Relaxed structures: ZnCu3S4

In ZnCu3S4, every Cu atom was replaced by Mg, Cd or Hg. Each began in the structure of ZnCu3S4, and the atoms and the lattice relaxed within its symmetry.

ZnCu3S4 (P-43m), relaxed in r2SCAN (VASP):
{"group": "P-43m", "cell": {"a": 5.222}, "sites": [["Cu", "3d", 0, 0, 0.5], ["S", "4e", 0.2448, 0.2448, 0.2448], ["Zn", "1b", 0.5, 0.5, 0.5]]}

ZnCu3S4 (P-43m), relaxed in PBEsol (GPAW):
{"group": "P-43m", "cell": {"a": 5.196}, "sites": [["Cu", "3d", 0, 0, 0.5], ["S", "4e", 0.2447, 0.2447, 0.2447], ["Zn", "1b", 0.5, 0.5, 0.5]]}

ZnCu3S4 (P-43m), relaxed in LDA (VASP):
{"group": "P-43m", "cell": {"a": 5.134}, "sites": [["Cu", "3d", 0, 0, 0.5], ["S", "4e", 0.2441, 0.2441, 0.2441], ["Zn", "1b", 0.5, 0.5, 0.5]]}

ZnCu3S4 (P-43m), relaxed in vdW-DF3-opt1 (Quantum ESPRESSO):
{"group": "P-43m", "cell": {"a": 5.195}, "sites": [["Cu", "3d", 0, 0, 0.5], ["S", "4e", 0.2443, 0.2443, 0.2443], ["Zn", "1b", 0.5, 0.5, 0.5]]}

ZnCu3S4 (P-43m), relaxed in vdW-DF (SIESTA):
{"group": "P-43m", "cell": {"a": 5.427}, "sites": [["Cu", "3d", 0, 0, 0.5], ["S", "4e", 0.2454, 0.2454, 0.2454], ["Zn", "1b", 0.5, 0.5, 0.5]]}

Mg3ZnS4 (P-43m), relaxed in r2SCAN (VASP):
{"group": "P-43m", "cell": {"a": 5.588}, "sites": [["Mg", "3d", 0, 0, 0.5], ["S", "4e", 0.2561, 0.2561, 0.2561], ["Zn", "1b", 0.5, 0.5, 0.5]]}

Mg3ZnS4 (P-43m), relaxed in LDA (VASP):
{"group": "P-43m", "cell": {"a": 5.526}, "sites": [["Mg", "3d", 0, 0, 0.5], ["S", "4e", 0.2575, 0.2575, 0.2575], ["Zn", "1b", 0.5, 0.5, 0.5]]}

Mg3ZnS4 (P-43m), relaxed in vdW-DF3-opt1 (Quantum ESPRESSO):
{"group": "P-43m", "cell": {"a": 5.576}, "sites": [["Mg", "3d", 0, 0, 0.5], ["S", "4e", 0.2564, 0.2564, 0.2564], ["Zn", "1b", 0.5, 0.5, 0.5]]}

Mg3ZnS4 (P-43m), relaxed in vdW-DF (SIESTA):
{"group": "P-43m", "cell": {"a": 5.728}, "sites": [["Mg", "3d", 0, 0, 0.5], ["S", "4e", 0.2535, 0.2535, 0.2535], ["Zn", "1b", 0.5, 0.5, 0.5]]}

ZnCd3S4 (P-43m), relaxed in r2SCAN (VASP):
{"group": "P-43m", "cell": {"a": 5.761}, "sites": [["Cd", "3d", 0, 0, 0.5], ["S", "4e", 0.2638, 0.2638, 0.2638], ["Zn", "1b", 0.5, 0.5, 0.5]]}

ZnCd3S4 (P-43m), relaxed in vdW-DF3-opt1 (Quantum ESPRESSO):
{"group": "P-43m", "cell": {"a": 5.729}, "sites": [["Cd", "3d", 0, 0, 0.5], ["S", "4e", 0.2636, 0.2636, 0.2636], ["Zn", "1b", 0.5, 0.5, 0.5]]}

ZnCd3S4 (P-43m), relaxed in vdW-DF (SIESTA):
{"group": "P-43m", "cell": {"a": 5.923}, "sites": [["Cd", "3d", 0, 0, 0.5], ["S", "4e", 0.2621, 0.2621, 0.2621], ["Zn", "1b", 0.5, 0.5, 0.5]]}

ZnHg3S4 (P-43m), relaxed in r2SCAN (VASP):
{"group": "P-43m", "cell": {"a": 5.794}, "sites": [["Hg", "3d", 0, 0, 0.5], ["S", "4e", 0.2659, 0.2659, 0.2659], ["Zn", "1b", 0.5, 0.5, 0.5]]}

ZnHg3S4 (P-43m), relaxed in LDA (VASP):
{"group": "P-43m", "cell": {"a": 5.697}, "sites": [["Hg", "3d", 0, 0, 0.5], ["S", "4e", 0.2656, 0.2656, 0.2656], ["Zn", "1b", 0.5, 0.5, 0.5]]}

ZnHg3S4 (P-43m), relaxed in vdW-DF3-opt1 (Quantum ESPRESSO):
{"group": "P-43m", "cell": {"a": 5.773}, "sites": [["Hg", "3d", 0, 0, 0.5], ["S", "4e", 0.2659, 0.2659, 0.2659], ["Zn", "1b", 0.5, 0.5, 0.5]]}

ZnHg3S4 (P-43m), relaxed in vdW-DF (SIESTA):
{"group": "P-43m", "cell": {"a": 5.973}, "sites": [["Hg", "3d", 0, 0, 0.5], ["S", "4e", 0.2644, 0.2644, 0.2644], ["Zn", "1b", 0.5, 0.5, 0.5]]}
